Relaxed structures: Ga4GeO8

In Ga4GeO8, every Ge atom was replaced by Si, Sn or Hf. Each began in the structure of Ga4GeO8, and the atoms and the lattice relaxed within its symmetry.

Ga4SiO8 (C2/m), relaxed in PBEsol (VASP):
{"group": "C2/m", "cell": {"a": 12.32, "b": 2.953, "c": 9.322, "beta": 126.05}, "sites": [["Ga", "4i", 0.0382, 0.5, 0.7217], ["Ga", "4i", 0.2437, 0, 0.6438], ["O", "4i", 0.0551, 0.5, 0.9319], ["O", "4i", 0.1153, 0, 0.7031], ["O", "4i", 0.1461, 0.5, 0.4637], ["O", "4i", 0.1526, 0, 0.2068], ["Si", "2a", 0, 0, 0]]}

Ga4SnO8 (C2/m), relaxed in PBEsol (VASP):
{"group": "C2/m", "cell": {"a": 12.157, "b": 3.104, "c": 9.607, "beta": 123.34}, "sites": [["Ga", "4i", 0.0346, 0.5, 0.7063], ["Ga", "4i", 0.2395, 0, 0.6338], ["O", "4i", 0.0637, 0.5, 0.9172], ["O", "4i", 0.1035, 0, 0.6829], ["O", "4i", 0.1461, 0.5, 0.4609], ["O", "4i", 0.1722, 0, 0.2281], ["Sn", "2a", 0, 0, 0]]}

Ga4HfO8 (C2/m), held on the lattice of Ga4GeO8, relaxed in PBEsol (VASP):
{"group": "C2/m", "cell": {"a": 12.237, "b": 3.014, "c": 9.417, "beta": 124.98}, "sites": [["Ga", "4i", 0.0399, 0.5, 0.7104], ["Ga", "4i", 0.2355, 0, 0.6279], ["Hf", "2a", 0, 0, 0], ["O", "4i", 0.0665, 0.5, 0.9211], ["O", "4i", 0.1068, 0, 0.683], ["O", "4i", 0.1426, 0.5, 0.4534], ["O", "4i", 0.1749, 0, 0.2306]]}
